Relaxed structures: Sc3InGa2N6

One point defect at a time was put into Sc3InGa2N6: Sc vacancy (site 1 of 3); In-on-Sc antisite (site 3 of 3); Ga vacancy (site 2 of 2). The perfect cell has 24 atoms. Its lattice was held, and the atoms relaxed.

A neutral Sc vacancy (site 1 of 3) in Sc3InGa2N6 (Amm2), 24-atom cell, relaxed in r2SCAN:
23
Lattice="4.4819 -4.4989 0 -4.4819 -4.4989 0 0 2.2494 -6.5595" pbc="T T T"
Sc 0 -6.752 -6.521
N -2.324 -2.264 -6.479
N 2.324 -2.264 -6.479
In 0 -4.412 -4.488
N -2.259 -4.56 -4.398
N 2.259 -4.56 -4.398
Ga -2.177 -2.178 -4.389
Ga 2.177 -2.178 -4.389
In 0 -0.025 -4.379
N 0 -6.741 -4.265
N 0 -2.229 -4.063
N 0 -4.54 -2.291
N -2.235 -2.263 -2.262
N 2.235 -2.263 -2.262
Ga 0 -6.689 -2.196
Sc -2.217 -4.511 -2.176
Sc 2.217 -4.511 -2.176
Ga 0 -2.491 -2.085
N 0 0.172 -2.133
N 0 -2.132 -0.152
N 0 -6.847 -0.134
Sc -2.234 -2.246 -0.023
Sc 2.234 -2.246 -0.023

A neutral Sc vacancy (site 1 of 3) in Sc3InGa2N6 (Amm2), 24-atom cell, relaxed in PBEsol:
23
Lattice="4.4623 -4.4796 0 -4.4623 -4.4796 0 0 2.2398 -6.5444" pbc="T T T"
Sc 0 -6.722 -6.507
N -2.314 -2.248 -6.482
N 2.314 -2.248 -6.482
In 0 -4.396 -4.478
N -2.247 -4.516 -4.389
N 2.247 -4.516 -4.389
Ga -2.178 -2.197 -4.381
Ga 2.178 -2.197 -4.381
In 0 -0.034 -4.37
N 0 -6.715 -4.255
N 0 -2.219 -4.055
N 0 -4.519 -2.283
Ga 0 -6.656 -2.184
Sc -2.205 -4.492 -2.17
Sc 2.205 -4.492 -2.17
N -2.23 -2.249 -2.249
N 2.23 -2.249 -2.249
Ga 0 -2.46 -2.078
N 0 0.153 -2.124
N 0 -6.82 -0.131
N 0 -2.123 -0.143
Sc -2.224 -2.239 -0.023
Sc 2.224 -2.239 -0.023

A neutral In-on-Sc antisite (site 3 of 3) in Sc3InGa2N6 (Amm2), 24-atom cell, relaxed in r2SCAN:
24
Lattice="4.4819 -4.4989 0 -4.4819 -4.4989 0 0 2.2494 -6.5595" pbc="T T T"
N -2.241 -2.277 -6.513
Sc -4.475 -2.249 -6.547
Sc -0.007 -2.249 -6.547
N 2.241 -2.265 -6.401
N 2.241 -4.65 -4.417
N -2.241 -4.503 -4.408
In 0.014 -4.476 -4.367
Ga -2.241 -2.221 -4.353
In -0.014 0.023 -4.367
N -0.017 -6.753 -4.255
N 0.017 -2.254 -4.255
Ga 2.241 -2.118 -4.343
N -2.241 -2.292 -2.263
N 2.241 -2.235 -2.3
Ga -0.002 -6.684 -2.195
Sc -2.241 -4.469 -2.223
In 2.241 -4.491 -2.193
Ga 0.002 -2.185 -2.195
N -0.028 -4.553 -2.133
N 0.028 -0.054 -2.133
N -0.003 -6.766 -0.129
N 0.003 -2.267 -0.129
Sc -2.241 -2.25 -0.015
Sc 2.241 -2.245 -0.032

A neutral In-on-Sc antisite (site 3 of 3) in Sc3InGa2N6 (Amm2), 24-atom cell, relaxed in PBEsol:
24
Lattice="4.4623 -4.4796 0 -4.4623 -4.4796 0 0 2.2398 -6.5444" pbc="T T T"
N -2.231 -2.261 -6.509
Sc -4.454 -2.24 -6.533
Sc -0.008 -2.24 -6.533
N 2.231 -2.251 -6.385
N 2.231 -4.608 -4.407
N -2.231 -4.469 -4.402
In 0.009 -4.463 -4.36
In -0.009 0.016 -4.36
Ga -2.231 -2.225 -4.349
Ga 2.231 -2.138 -4.334
N -0.01 -6.719 -4.248
N 0.01 -2.24 -4.248
N -2.231 -2.281 -2.25
N 2.231 -2.217 -2.289
Ga 0.005 -6.698 -2.187
Sc -2.231 -4.459 -2.219
In 2.231 -4.478 -2.182
Ga -0.005 -2.218 -2.187
N -0.034 -4.497 -2.123
N 0.034 -0.017 -2.123
N -0.002 -6.727 -0.128
N 0.002 -2.248 -0.128
Sc -2.231 -2.238 -0.017
Sc 2.231 -2.236 -0.033

A neutral Ga vacancy (site 2 of 2) in Sc3InGa2N6 (Amm2), 24-atom cell, relaxed in r2SCAN:
23
Lattice="4.4819 -4.4989 0 -4.4819 -4.4989 0 0 2.2494 -6.5595" pbc="T T T"
Sc -4.454 -2.251 -6.536
Sc -0.028 -2.251 -6.536
Sc -2.241 -0.017 -6.536
N -2.241 -4.749 -4.417
In -0.004 -4.498 -4.368
N 2.241 -4.252 -4.393
In 0.004 0.001 -4.368
N -0.195 -6.748 -4.251
N 0.195 -2.249 -4.251
Ga 2.241 -2.249 -4.235
Sc -2.241 -4.452 -2.254
Ga 0.066 -6.746 -2.203
N -0.002 -4.498 -2.152
Sc 2.241 -4.538 -2.218
Ga -0.066 -2.247 -2.203
N 2.241 -2.249 -2.166
N 0.002 0.001 -2.152
N -2.241 -2.245 -2.148
N 0.007 -6.75 -0.098
N -2.241 -4.499 -0.096
N 2.241 -4.508 -0.077
N -0.007 -2.251 -0.098
Sc 2.241 -2.237 -0.049

A neutral Ga vacancy (site 2 of 2) in Sc3InGa2N6 (Amm2), 24-atom cell, relaxed in PBEsol:
23
Lattice="4.4623 -4.4796 0 -4.4623 -4.4796 0 0 2.2398 -6.5444" pbc="T T T"
Sc -4.435 -2.242 -6.52
Sc -0.027 -2.242 -6.52
Sc -2.231 -0.017 -6.522
N -2.231 -4.722 -4.407
In -0.003 -4.479 -4.358
N 2.231 -4.24 -4.383
In 0.003 0.001 -4.358
N -0.192 -6.719 -4.246
N 0.192 -2.239 -4.246
Ga 2.231 -2.24 -4.235
Ga 0.062 -6.717 -2.195
Sc 2.231 -4.518 -2.211
Sc -2.231 -4.433 -2.248
Ga -0.062 -2.238 -2.195
N 2.231 -2.24 -2.156
N -0.002 -4.478 -2.14
N -2.231 -2.235 -2.14
N 0.002 0.002 -2.14
N 0.007 -6.721 -0.099
N -2.231 -4.48 -0.098
N 2.231 -4.488 -0.08
N -0.007 -2.242 -0.099
Sc 2.231 -2.227 -0.049
